Relaxed structures: AuAgBiSe3

Films of AuAgBiSe3 with (010) faces were cut to different thicknesses. Each has the bulk's composition, and bare surfaces. Indices refer to the conventional cell of the ordered crystal (P21/m). The in-plane lattice was held at the bulk's, and all atoms relaxed.

The (010) surface of AuAgBiSe3 (P21/m), 6.1 Å film, relaxed in PBEsol:
18
Lattice="8.8907 0.0404 0 -1.2735 7.8521 0 0 0 17.0943" pbc="T T F"
Se 3.876 5.653 6.094
Bi 7.236 2.757 6.535
Ag 6.194 6.474 6.598
Se 1.013 2.966 6.68
Se -0.343 7.215 6.666
Au 4.13 3.398 7.033
Se 6.651 0.809 8.547
Ag 0.961 1.146 8.547
Se 4.248 1.446 8.547
Se 6.973 4.597 8.547
Bi 0.779 5.353 8.547
Au 3.665 5.975 8.547
Au 4.13 3.398 10.061
Se 1.013 2.966 10.415
Se -0.343 7.215 10.428
Ag 6.194 6.474 10.497
Bi 7.236 2.757 10.56
Se 3.876 5.653 11

The (010) surface of AuAgBiSe3 (P21/m), 8.2 Å film, relaxed in PBEsol:
24
Lattice="8.8907 0.0404 0 -1.2735 7.8521 0 0 0 19.1414" pbc="T T F"
Se 0.428 4.698 6.263
Bi 6.6 4.079 6.523
Se -0.358 7.03 6.47
Se 3.579 6.265 6.694
Ag 6.008 6.95 6.83
Au 3.693 3.876 7.18
Se 7.793 1.617 7.386
Ag 1.435 1.778 7.474
Se 3.965 1.518 7.562
Bi 0.532 5.633 8.998
Se 6.655 4.934 9.097
Au 3.458 6.391 9.145
Au 4.159 1.502 9.997
Se 0.963 2.959 10.044
Bi 7.085 2.26 10.144
Se 3.652 6.374 11.579
Ag 6.182 6.115 11.667
Se -0.176 6.275 11.755
Au 3.924 4.016 11.962
Ag 1.609 0.943 12.311
Se 4.039 1.627 12.447
Bi 1.017 3.813 12.619
Se 7.975 0.862 12.671
Se 7.189 3.195 12.879
